Monoclinic Cr2Al5Sn from first principles

The starting structure is that of MoAl3 (C2/m), with Mo replaced by Cr, and the Al on one of its sites replaced by Sn.

VASP relaxed the atoms and the lattice in PBE, with PBE PAW potentials (Al, Cr_pv, Sn_d), a 520 eV cutoff, Gaussian smearing of 0.1 eV and 7×3×7 k-points along the computed cell's own vectors. The spins are collinear and spin–orbit coupling is left out, so no moment has an orbital part. An atom's moment is the part within a sphere round it, so the atoms' moments needn't add up to the cell's. In a test, such moments on V to Ni lay typically 0.2 to 0.4 μB from measured ordered moments. In a test, a search of spin orders like the one below ended with antiparallel spins for three in four known antiferromagnets, and with parallel ones for seven in eight ferromagnets.

Computing times, on virtual CPUs of a shared server
Method | k-points | Work | Runs | Total CPU time
PBE (VASP) | 7×3×7 | 1 cell of 16 atoms, relaxed | 8 | 20 h
A total includes any relaxation, mostly from another method's geometry, and further runs for band edges, spin states, other properties or references, whose cells and meshes can differ.

The PBE formation energy is against the pure elements, each relaxed by the same method, and has no fitted corrections. In a test on known compounds, such values lay typically 0.05 eV per atom from measured enthalpies, and over 0.18 in one case of ten.

The crystal is monoclinic, C2/m (No. 12), with a = 16.214 Å, b = 3.830 Å, c = 8.286 Å, β = 102.5°. These and the sites are of the conventional cell, and the computed one has 16 atoms.

Element | Site | Position | Spin moment in PBE (μB)
Al | 4i | 0.3120, 0, 0.5197 | −0.01
Al | 4i | 0.1867, 0, 0.2392 | 0.00
Al | 4i | 0.0678, 0, 0.4178 | 0.02
Al | 4i | 0.4410, 0, 0.3418 | −0.02
Al | 4i | 0.0469, 0, 0.8935 | 0.02
Cr | 4i | 0.5739, 0, 0.1812 | −1.75
Cr | 4i | 0.1917, 0, 0.7173 | 1.96
Sn | 4i | 0.3217, 0, 0.0371 | −0.02

Property | Method and value
Net spin moment of the 16-atom cell | PBE gives 0.51 μB
Formation energy | PBE gives 0.025 eV/atom
Volume | PBE gives 15.70 Å³ per atom

In PBE the state given has antiparallel spins that don't cancel, and no gap or one of under 0.1 eV. Its spins started with sizes of 3 μB on Cr. The crystal was first relaxed from a start with parallel spins, and two other patterns of signs were then tried at that geometry. The first state is the one given. The nearest other had antiparallel spins that cancel, and lay 4 meV per atom of Cr above it. So small a difference leaves the true order open. The relaxation kept the symmetry of the atoms and their starting spins. Any distortions of under 0.02 Å were then averaged out.

As the formation energy is positive, the crystal is unstable against its elements in this method.